Orthorhombic FeCo2Mn from first principles

This crystal was built from FeCo2Pt (Pmmm; itself made from MnFe by substitution) by replacing Pt by Mn.

Method
The geometry is from PBEsol (420 eV cutoff) under symmetry constraints. Values from the machine-learned potential PET-OMat-S follow a separate relaxation.

Computing times, on virtual CPUs of a shared Intel Xeon (Granite Rapids) server
Method | k-points | One run
PBEsol | 15×11×8 | 2.7 min on 2 CPUs
PET-OMat-S | n/a | under 1 s on 1 CPU
One run is the wall time to compute the 4-atom cell from scratch, at fixed geometry with those k-points, plus any analysis of its bands, orbitals and charges, which differs between methods.

The density of states is a broadened average over interpolated bands, and can be 20% or more from the value at the Fermi level itself. The formation energy's elemental references include antiferromagnetic fcc Mn. The Fermi velocity is from interpolated bands, which at times puts it 10 to 20% too low. Bulk FeCo2Mn was computed with parallel spins. At its relaxed geometry under PBEsol, the lower of two antiparallel starts ends within 15 meV per magnetic atom, so the true order is left open.

Structure
{"space_group": "Pmmm (No. 47)", "abc_angstrom": [2.425, 3.443, 4.86], "angles": [90, 90, 90], "sites": [["Fe", "1c", 0, 0, 0.5], ["Co", "2t", 0.5, 0.5, 0.2461], ["Mn", "1a", 0, 0, 0]]}

Stability
At 0 K, PET-OMat-S finds no imaginary vibration in a supercell of 64 atoms. In PBEsol it is unstable against its elements.

Properties
Property | PBEsol | PET-OMat-S
Formation energy (eV/atom) | 0.024 | 0.039
Spin moment per atom (μB) | 0.65 | n/a
Volume per atom (Å³) | 10.15 | 10.55
Bulk modulus (GPa) | n/a | 110
Density of states at E_F (states/eV per atom) | 1.28 | n/a
Mean Fermi velocity (10⁵ m/s) | 2.5 | n/a

It has no band gap in PBEsol, and the states at the Fermi level are mainly Co d, Mn d and Fe d.